Relaxed structures: PbGe2Te3

Biaxial strain was applied to PbGe2Te3 in the (001) plane. Positive strain is tensile. Indices refer to the conventional cell of the ordered crystal (Cm). On the tetragonal axes of the simpler crystal in which Ge and Pb aren't told apart, (001) is of the type {101}. The atoms and the rest of the lattice relaxed, so that the only stress is the imposed one.

PbGe2Te3 (Cm), relaxed in r2SCAN (our DFT code):
{"group": "Cm", "cell": {"a": 7.492, "b": 13.009, "c": 4.529, "beta": 122.16}, "sites": [["Ge", "4b", 0.1842, 0.1641, 0.4136], ["Pb", "2a", 0.1657, 0.5, 0.369], ["Te", "2a", 0.1564, 0, 0.7982], ["Te", "4b", 0.1232, 0.3206, 0.7843]]}

PbGe2Te3 (Cm), relaxed in PBEsol (our DFT code):
{"group": "Cm", "cell": {"a": 7.49, "b": 12.958, "c": 4.299, "beta": 124.17}, "sites": [["Ge", "4b", 0.3216, 0.3373, 0.6234], ["Pb", "2a", 0.3345, 0, 0.6409], ["Te", "2a", 0.3449, 0.5, 0.1705], ["Te", "4b", 0.3702, 0.182, 0.1894]]}

PbGe2Te3 (Cm), relaxed in LDA (GPAW):
{"group": "Cm", "cell": {"a": 7.4, "b": 12.818, "c": 4.254, "beta": 124.29}, "sites": [["Ge", "4b", 0.3235, 0.3371, 0.6249], ["Pb", "2a", 0.3347, 0, 0.6409], ["Te", "2a", 0.3451, 0.5, 0.1708], ["Te", "4b", 0.3681, 0.1816, 0.1878]]}

PbGe2Te3 (Cm), -2% biaxial strain in the (001) plane, relaxed in r2SCAN (our DFT code):
{"group": "Cm", "cell": {"a": 7.962, "b": 12.74, "c": 4.673, "beta": 125.9}, "sites": [["Ge", "4b", 0.1828, 0.1662, 0.3257], ["Pb", "2a", 0.161, 0.5, 0.323], ["Te", "2a", 0.1641, 0, 0.9123], ["Te", "4b", 0.1232, 0.3207, 0.8381]]}

PbGe2Te3 (Cm), -2% biaxial strain in the (001) plane, relaxed in PBEsol (our DFT code):
{"group": "Cm", "cell": {"a": 7.445, "b": 12.699, "c": 4.357, "beta": 123.89}, "sites": [["Ge", "4b", 0.1775, 0.1626, 0.0061], ["Pb", "2a", 0.1651, 0.5, 0.9852], ["Te", "2a", 0.1557, 0, 0.4493], ["Te", "4b", 0.1306, 0.3183, 0.4322]]}

PbGe2Te3 (Cm), -2% biaxial strain in the (001) plane, relaxed in LDA (GPAW):
{"group": "Cm", "cell": {"a": 7.342, "b": 12.561, "c": 4.304, "beta": 123.95}, "sites": [["Ge", "4b", 0.3247, 0.3373, 0.9981], ["Pb", "2a", 0.3351, 0, 0.0154], ["Te", "2a", 0.3447, 0.5, 0.5489], ["Te", "4b", 0.3669, 0.1814, 0.5643]]}

PbGe2Te3 (Cm), -1% biaxial strain in the (001) plane, relaxed in r2SCAN (our DFT code):
{"group": "Cm", "cell": {"a": 7.541, "b": 12.87, "c": 4.554, "beta": 123.08}, "sites": [["Ge", "4b", 0.1827, 0.1644, 0.4118], ["Pb", "2a", 0.1647, 0.5, 0.3686], ["Te", "2a", 0.1573, 0, 0.7983], ["Te", "4b", 0.1248, 0.3207, 0.7863]]}

PbGe2Te3 (Cm), -1% biaxial strain in the (001) plane, relaxed in PBEsol (Quantum ESPRESSO):
{"group": "Cm", "cell": {"a": 7.51, "b": 12.834, "c": 4.314, "beta": 124.45}, "sites": [["Ge", "4b", 0.3217, 0.3377, 0.0053], ["Pb", "2a", 0.3345, 0, 0.0204], ["Te", "2a", 0.345, 0.5, 0.5372], ["Te", "4b", 0.37, 0.1822, 0.5604]]}

PbGe2Te3 (Cm), -1% biaxial strain in the (001) plane, relaxed in LDA (GPAW):
{"group": "Cm", "cell": {"a": 7.417, "b": 12.689, "c": 4.269, "beta": 124.54}, "sites": [["Ge", "4b", 0.1764, 0.1626, 0.9924], ["Pb", "2a", 0.1657, 0.5, 0.9797], ["Te", "2a", 0.1549, 0, 0.4632], ["Te", "4b", 0.1319, 0.3183, 0.4417]]}

PbGe2Te3 (Cm), +1% biaxial strain in the (001) plane, relaxed in r2SCAN (our DFT code):
{"group": "Cm", "cell": {"a": 7.449, "b": 13.13, "c": 4.529, "beta": 121.28}, "sites": [["Ge", "4b", 0.1855, 0.164, 0.416], ["Pb", "2a", 0.1664, 0.5, 0.3695], ["Te", "2a", 0.156, 0, 0.7974], ["Te", "4b", 0.1218, 0.3208, 0.7821]]}

PbGe2Te3 (Cm), +1% biaxial strain in the (001) plane, relaxed in PBEsol (our DFT code):
{"group": "Cm", "cell": {"a": 7.436, "b": 13.088, "c": 4.293, "beta": 123.32}, "sites": [["Ge", "4b", 0.3208, 0.3371, 0.6175], ["Pb", "2a", 0.3349, 0, 0.6385], ["Te", "2a", 0.3452, 0.5, 0.1766], ["Te", "4b", 0.3707, 0.1819, 0.1935]]}

PbGe2Te3 (Cm), +1% biaxial strain in the (001) plane, relaxed in LDA (GPAW):
{"group": "Cm", "cell": {"a": 7.355, "b": 12.945, "c": 4.246, "beta": 123.5}, "sites": [["Ge", "4b", 0.1773, 0.1631, 0.3794], ["Pb", "2a", 0.1651, 0.5, 0.3613], ["Te", "2a", 0.1544, 0, 0.8242], ["Te", "4b", 0.1314, 0.3185, 0.8093]]}

PbGe2Te3 (Cm), +2% biaxial strain in the (001) plane, relaxed in r2SCAN (our DFT code):
{"group": "Cm", "cell": {"a": 7.402, "b": 13.26, "c": 4.519, "beta": 120.38}, "sites": [["Ge", "4b", 0.1866, 0.1638, 0.4184], ["Pb", "2a", 0.1675, 0.5, 0.3702], ["Te", "2a", 0.1554, 0, 0.7973], ["Te", "4b", 0.1205, 0.321, 0.7794]]}

PbGe2Te3 (Cm), +2% biaxial strain in the (001) plane, relaxed in PBEsol (our DFT code):
{"group": "Cm", "cell": {"a": 7.389, "b": 13.217, "c": 4.285, "beta": 122.47}, "sites": [["Ge", "4b", 0.3197, 0.337, 0.6135], ["Pb", "2a", 0.3348, 0, 0.6372], ["Te", "2a", 0.3455, 0.5, 0.1797], ["Te", "4b", 0.3717, 0.1817, 0.1965]]}

PbGe2Te3 (Cm), +2% biaxial strain in the (001) plane, relaxed in LDA (GPAW):
{"group": "Cm", "cell": {"a": 7.308, "b": 13.073, "c": 4.237, "beta": 122.65}, "sites": [["Ge", "4b", 0.3216, 0.3368, 0.6164], ["Pb", "2a", 0.3348, 0, 0.6369], ["Te", "2a", 0.3458, 0.5, 0.1793], ["Te", "4b", 0.3696, 0.1813, 0.194]]}

PbGe2Te3 (Cm), +2% biaxial strain in the (001) plane, other dimensions held, relaxed in r2SCAN (our DFT code):
{"group": "Cm", "cell": {"a": 7.514, "b": 13.26, "c": 4.571, "beta": 121.22}, "sites": [["Ge", "4b", 0.1868, 0.1644, 0.4202], ["Pb", "2a", 0.1666, 0.5, 0.3726], ["Te", "2a", 0.1565, 0, 0.7928], ["Te", "4b", 0.1202, 0.3211, 0.7786]]}

PbGe2Te3 (Cm), +2% biaxial strain in the (001) plane, other dimensions held, relaxed in PBEsol (our DFT code):
{"group": "Cm", "cell": {"a": 7.508, "b": 13.217, "c": 4.33, "beta": 123.25}, "sites": [["Ge", "4b", 0.1816, 0.1633, 0.3887], ["Pb", "2a", 0.1654, 0.5, 0.3642], ["Te", "2a", 0.1545, 0, 0.8175], ["Te", "4b", 0.127, 0.3184, 0.802]]}

PbGe2Te3 (Cm), +2% biaxial strain in the (001) plane, other dimensions held, relaxed in LDA (GPAW):
{"group": "Cm", "cell": {"a": 7.425, "b": 13.073, "c": 4.281, "beta": 123.43}, "sites": [["Ge", "4b", 0.3203, 0.3366, 0.6146], ["Pb", "2a", 0.3343, 0, 0.6355], ["Te", "2a", 0.3457, 0.5, 0.1812], ["Te", "4b", 0.3712, 0.1812, 0.1955]]}
